Computed properties of Ca2Ag2CuNi7 (Pm)

This crystal was modelled from CaAgCu4 (F-43m) by replacing 87.5% of the Cu by Ni in an ordered pattern.

Method
r2SCAN: meta-GGA DFT, gave the structure
PBEsol: plane-wave DFT, relaxed for itself
SevenNet-0: machine-learned potential, relaxed for itself

Computing times, on virtual CPUs of a shared AMD EPYC server
Method | k-points | One run
r2SCAN | 7×7×5 | 3.6 min on 1 CPU
PBEsol | 7×7×5 | 2.3 min on 1 CPU
SevenNet-0 | n/a | under 1 s on 1 CPU
PBEsol+DMFT (w2dynamics) | 8×8×6 | not given
One run is the wall time to compute the 12-atom cell from scratch, at fixed geometry with those k-points, plus any analysis of its bands, orbitals and charges, which differs between methods. DMFT's k-points and times are for primitive cells, which can have fewer atoms, and one run covers its bands and all the iterations of its loop.

The properties listed below are for a state with no moment on Ni. The density of states is a broadened average over interpolated bands, and can be 20% or more from the value at the Fermi level itself.

Properties
Property | Method and value
Formation energy (eV/atom) | r2SCAN gives −0.014, PBEsol gives −0.064, SevenNet-0 gives −0.126
Volume per atom (Å³) | r2SCAN gives 13.91, PBEsol gives 13.66, SevenNet-0 gives 14.39
Bulk modulus (GPa) | r2SCAN gives 127, PBEsol gives 133, SevenNet-0 gives 110
Density of states within 0.4 eV of E_F (states/eV per atom) | r2SCAN gives 0.97, PBEsol gives 1.04

It has no band gap in r2SCAN, and the states at the Fermi level are mainly Ni d. Dynamical mean-field theory (PBEsol+DMFT in w2dynamics; U = 8.5 eV and J = 0.93 eV on Ni d) describes the paramagnet at 600 K. Such results depend on U and J. The paramagnet is a Fermi liquid. It has a mass enhancement of 2.0 and no large unscreened d moment.

Stability
At 0 K, PBEsol finds no imaginary vibration at the zone centre. Its r2SCAN energy of mixing from CaAgCu4 and CaAgNi4 in the F-43m structure is +3 meV/atom.

Structure
The crystal is monoclinic (Pm). Its primitive cell in POSCAR format:
Ca2Ag2CuNi7
1.0
0.0109 -3.4774 -3.4774
0 -3.4609 3.4609
-6.9362 0.0109 0.0109
Ca Ni Cu Ag
2 7 1 2
Direct
0.0017 0 0.0001
0.4966 0.5 0.5007
0.9934 0.2495 0.378
0.5062 0.7496 0.8729
0.9934 0.7505 0.378
0.5062 0.2504 0.8729
0.2485 0 0.6249
0.7496 0.5 0.1248
0.7511 0 0.6245
0.2519 0.5 0.124
0.5018 0 0.2504
0.9997 0.5 0.7487